Relaxed structures: Ta11Mo5

One point defect at a time was put into Ta11Mo5: Mo-on-Ta antisite (site 2 of 8); Ta vacancy (site 5 of 8). The perfect cell has 32 atoms. Its lattice was held, and the atoms relaxed.

Ta11Mo5 (Pm), relaxed in r2SCAN:
{"group": "Pm", "cell": {"a": 6.515, "b": 6.472, "c": 6.519, "beta": 90.8}, "sites": [["Mo", "1a", 0.4946, 0, 0.5056], ["Mo", "1b", 0.9932, 0.5, 0.0042], ["Mo", "1b", 0.996, 0.5, 0.5099], ["Mo", "2c", 0.2423, 0.2517, 0.7536], ["Ta", "1a", 0.0004, 0, 0], ["Ta", "1a", 0.0035, 0, 0.5125], ["Ta", "1a", 0.4884, 0, 0.9976], ["Ta", "1b", 0.4845, 0.5, 0.9975], ["Ta", "1b", 0.4873, 0.5, 0.5103], ["Ta", "2c", 0.2401, 0.2529, 0.2576], ["Ta", "2c", 0.7456, 0.2523, 0.257], ["Ta", "2c", 0.7468, 0.2528, 0.7518]]}

Ta11Mo5 (Pm), relaxed in PBEsol:
{"group": "Pm", "cell": {"a": 6.467, "b": 6.438, "c": 6.467, "beta": 90.48}, "sites": [["Mo", "1a", 0.4942, 0, 0.5058], ["Mo", "1b", 0.4909, 0.5, 0.0043], ["Mo", "1b", 0.9962, 0.5, 0.0063], ["Mo", "2c", 0.2463, 0.2516, 0.7576], ["Ta", "1a", 0.0013, 0, 0.5106], ["Ta", "1a", 0.489, 0, 0.9982], ["Ta", "1a", 0.9995, 0, 0.0005], ["Ta", "1b", 0.0009, 0.5, 0.514], ["Ta", "1b", 0.4902, 0.5, 0.5122], ["Ta", "2c", 0.2479, 0.2525, 0.2535], ["Ta", "2c", 0.7426, 0.2525, 0.7594], ["Ta", "2c", 0.7434, 0.2521, 0.2548]]}
